Relaxed structures: YZrSe3

Films of YZrSe3 with (010) faces were cut to different thicknesses. Each has the bulk's composition, and bare surfaces. Indices refer to the conventional cell of the ordered crystal (P21/m). The in-plane lattice was held at the bulk's, and all atoms relaxed.

YZrSe3 (P21/m), relaxed in PBEsol:
{"group": "P2_1/m", "cell": {"a": 7.682, "b": 3.82, "c": 7.993, "beta": 97.53}, "sites": [["Se", "2e", 0.1239, 0.75, 0.9024], ["Se", "2e", 0.1999, 0.25, 0.5395], ["Se", "2e", 0.398, 0.25, 0.1925], ["Y", "2e", 0.1145, 0.75, 0.2799], ["Zr", "2e", 0.3637, 0.25, 0.849]]}

YZrSe3 (P21/m), relaxed in r2SCAN+SOC:
{"group": "P2_1/m", "cell": {"a": 7.807, "b": 3.888, "c": 8.077, "beta": 97.67}, "sites": [["Se", "2e", 0.1243, 0.75, 0.8986], ["Se", "2e", 0.1991, 0.25, 0.5361], ["Se", "2e", 0.4016, 0.25, 0.1874], ["Y", "2e", 0.1137, 0.75, 0.2795], ["Zr", "2e", 0.3609, 0.25, 0.8454]]}

The (010) surface of YZrSe3 (P21/m), 3.8 Å film, relaxed in r2SCAN:
10
Lattice="8.0765 -0.0136 0 -1.0304 7.7402 0 0 0 14.9102" pbc="T T F"
Se -0.918 6.941 5.741
Se 0.791 3.023 6.005
Se 4.717 1.498 6.653
Y 1.988 0.82 7.209
Zr 0.186 5.194 7.257
Zr 6.86 2.533 7.653
Y 5.058 6.906 7.701
Se 2.329 6.229 8.257
Se 6.255 4.704 8.905
Se 7.964 0.786 9.169

The (010) surface of YZrSe3 (P21/m), 3.8 Å film, relaxed in PBEsol:
10
Lattice="7.9929 0.0002 0 -1.0066 7.6165 0 0 0 14.9102" pbc="T T F"
Se -0.88 6.914 5.776
Se 0.973 3.147 6.144
Se 4.694 1.44 6.522
Y 2.036 0.83 7.232
Zr 0.128 5.214 7.402
Zr 6.858 2.403 7.509
Y 4.951 6.786 7.678
Se 2.293 6.176 8.388
Se 6.013 4.47 8.766
Se 7.866 0.703 9.134

The (010) surface of YZrSe3 (P21/m), 3.8 Å film, relaxed in r2SCAN+SOC:
10
Lattice="8.0768 -0.0137 0 -1.0305 7.7388 0 0 0 14.9102" pbc="T T F"
Se -0.917 6.94 5.741
Se 0.79 3.022 6.005
Se 4.716 1.498 6.653
Y 1.988 0.82 7.21
Zr 0.187 5.193 7.257
Zr 6.859 2.532 7.653
Y 5.058 6.905 7.7
Se 2.33 6.227 8.258
Se 6.256 4.703 8.905
Se 7.963 0.785 9.169

The (010) surface of YZrSe3 (P21/m), 5.7 Å film, relaxed in r2SCAN:
15
Lattice="8.0765 -0.0136 0 -1.0304 7.7402 0 0 0 16.8203" pbc="T T F"
Se 5.254 1.276 5.061
Se -0.303 6.734 6.392
Se 0.974 3.14 6.528
Y 4.953 6.841 6.526
Zr 6.508 2.726 6.734
Se 6.801 0.85 8.41
Y 1.542 0.963 8.41
Se 5.582 4.588 8.41
Zr 0.411 5.137 8.41
Se 2.692 6.705 8.41
Zr 6.508 2.726 10.086
Se 0.974 3.14 10.292
Y 4.953 6.841 10.294
Se -0.303 6.734 10.428
Se 5.254 1.276 11.759

The (010) surface of YZrSe3 (P21/m), 5.7 Å film, relaxed in PBEsol:
15
Lattice="7.9929 0.0002 0 -1.0066 7.6165 0 0 0 16.8203" pbc="T T F"
Se 5.21 1.282 5.072
Se -0.302 6.628 6.407
Se 0.994 3.077 6.532
Y 4.901 6.736 6.544
Zr 6.46 2.719 6.733
Y 1.529 0.943 8.41
Se 6.726 0.856 8.41
Se 5.515 4.532 8.41
Zr 0.397 5.03 8.41
Se 2.668 6.579 8.41
Zr 6.46 2.719 10.088
Se 0.994 3.077 10.288
Y 4.901 6.736 10.276
Se -0.302 6.628 10.413
Se 5.21 1.282 11.749

The (010) surface of YZrSe3 (P21/m), 5.7 Å film, relaxed in r2SCAN+SOC:
15
Lattice="8.0768 -0.0137 0 -1.0305 7.7388 0 0 0 16.8203" pbc="T T F"
Se 5.258 1.279 5.059
Se -0.306 6.731 6.392
Se 0.978 3.137 6.528
Y 4.95 6.842 6.526
Zr 6.513 2.729 6.732
Se 6.796 0.853 8.41
Y 1.538 0.958 8.41
Se 5.58 4.586 8.41
Zr 0.409 5.132 8.41
Se 2.69 6.704 8.41
Zr 6.513 2.729 10.088
Se 0.978 3.137 10.292
Y 4.95 6.842 10.295
Se -0.306 6.731 10.429
Se 5.258 1.279 11.762
